Crystal record: HfZrTa2O8 (Pm)

HfZrTa2O8 was derived from HfZrTi2O8 (Pm; itself made from ZrO2 by substitution) by replacing Ti by Ta.

Method
VASP relaxed the cell in PBEsol, with PBE PAW potentials (O, Zr_sv, Hf_pv, Ta_pv), a 520 eV cutoff, Gaussian smearing of 0.1 eV. A copy was also relaxed with the machine-learned potential MACE-MPA-0.

Computing times, on virtual CPUs of a shared server
Method | k-points | One run
PBEsol (VASP) | 6×9×4 | 4.3 min on 2 CPUs
MACE-MPA-0 | n/a | under 1 s on 1 CPU
One run is the wall time to compute the 12-atom cell from scratch, at fixed geometry with those k-points, plus any analysis of its bands, orbitals and charges, which differs between methods.

The density of states is a broadened average over interpolated bands, and can be 20% or more from the value at the Fermi level itself.

Structure
The crystal is monoclinic (Pm). Its primitive cell in POSCAR format:
HfZrTa2O8
1.0
5.3001 0 0.8504
0 3.2763 0
1.1332 0 7.7118
O Ta Zr Hf
8 2 1 1
Direct
0.3084 0.5 0.9879
0.8356 0.5 0.9912
0.6794 0 0.2486
0.193 0 0.256
0.3123 0.5 0.4897
0.8165 0.5 0.4933
0.66 0 0.7642
0.1947 0 0.7665
0.0273 0 0.0507
0.4767 0.5 0.6982
0.0153 0 0.5543
0.4809 0.5 0.1993

Stability
At 0 K, MACE-MPA-0 finds no imaginary vibration in a supercell of 48 atoms.

Properties
Property | PBEsol | MACE-MPA-0
Formation energy (eV/atom) | −3.051 | −3.144
Volume per atom (Å³) | 10.90 | 11.08
Bulk modulus (GPa) | n/a | 185
Density of states within 0.4 eV of E_F (states/eV per atom) | 0.39 | n/a

It has no band gap in PBEsol, and the states at the Fermi level are mainly Ta d.